Relaxed structures: SnSSe

In SnSSe, every Sn atom was replaced by Ti, Ge or Zr. Each began in the structure of SnSSe, and the atoms and the lattice relaxed within its symmetry.

SnSSe (P21/m), relaxed in PBE+D3(BJ) (GPAW):
{"group": "P2_1/m", "cell": {"a": 5.918, "b": 3.751, "c": 6.484, "beta": 90.51}, "sites": [["S", "2e", 0.2477, 0.75, 0.0816], ["Se", "2e", 0.271, 0.25, 0.5888], ["Sn", "2e", 0.0053, 0.25, 0.2462]]}

SnSSe (P21/m), relaxed in LDA (SIESTA):
{"group": "P2_1/m", "cell": {"a": 5.644, "b": 3.759, "c": 6.501, "beta": 90.48}, "sites": [["S", "2e", 0.2623, 0.75, 0.0783], ["Se", "2e", 0.2819, 0.25, 0.5917], ["Sn", "2e", 0.0103, 0.25, 0.2451]]}

TiSSe (P21/m), relaxed in PBE+D3(BJ) (GPAW):
{"group": "P2_1/m", "cell": {"a": 5.721, "b": 3.421, "c": 5.924, "beta": 90.7}, "sites": [["S", "2e", 0.249, 0.75, 0.0869], ["Se", "2e", 0.2726, 0.25, 0.5861], ["Ti", "2e", 0.0035, 0.25, 0.2418]]}

TiSSe (P21/m), relaxed in LDA (SIESTA):
{"group": "P2_1/m", "cell": {"a": 5.667, "b": 3.392, "c": 5.869, "beta": 90.86}, "sites": [["S", "2e", 0.2501, 0.75, 0.0879], ["Se", "2e", 0.2743, 0.25, 0.5867], ["Ti", "2e", 0.0034, 0.25, 0.2405]]}

GeSSe (P21/m), relaxed in PBE+D3(BJ) (GPAW):
{"group": "P2_1/m", "cell": {"a": 5.858, "b": 3.506, "c": 6.07, "beta": 90.65}, "sites": [["Ge", "2e", 0.0053, 0.25, 0.244], ["S", "2e", 0.2372, 0.75, 0.0802], ["Se", "2e", 0.2595, 0.25, 0.5893]]}

GeSSe (P21/m), relaxed in LDA (SIESTA):
{"group": "P2_1/m", "cell": {"a": 5.665, "b": 3.502, "c": 6.071, "beta": 90.68}, "sites": [["Ge", "2e", 0.0098, 0.25, 0.2424], ["S", "2e", 0.2477, 0.75, 0.0775], ["Se", "2e", 0.268, 0.25, 0.5918]]}

ZrSSe (P21/m), relaxed in PBE+D3(BJ) (GPAW):
{"group": "P2_1/m", "cell": {"a": 5.909, "b": 3.681, "c": 6.37, "beta": 90.64}, "sites": [["S", "2e", 0.2459, 0.75, 0.0856], ["Se", "2e", 0.2713, 0.25, 0.5869], ["Zr", "2e", 0.0052, 0.25, 0.245]]}

ZrSSe (P21/m), relaxed in LDA (SIESTA):
{"group": "P2_1/m", "cell": {"a": 5.81, "b": 3.649, "c": 6.31, "beta": 90.85}, "sites": [["S", "2e", 0.249, 0.75, 0.0871], ["Se", "2e", 0.2748, 0.25, 0.5872], ["Zr", "2e", 0.0042, 0.25, 0.2441]]}

GeSSe (P21/m), held on the lattice of SnSSe, relaxed in PBE+D3(BJ) (GPAW):
{"group": "P2_1/m", "cell": {"a": 5.92, "b": 3.752, "c": 6.484, "beta": 90.55}, "sites": [["Ge", "2e", 0.0033, 0.75, 0.7588], ["S", "2e", 0.2238, 0.75, 0.0822], ["Se", "2e", 0.249, 0.25, 0.5872]]}

GeSSe (P21/m), held on the lattice of SnSSe, relaxed in LDA (SIESTA):
{"group": "P2_1/m", "cell": {"a": 5.643, "b": 3.761, "c": 6.501, "beta": 90.49}, "sites": [["Ge", "2e", 0.0026, 0.75, 0.7603], ["S", "2e", 0.2362, 0.75, 0.0822], ["Se", "2e", 0.2626, 0.25, 0.5873]]}
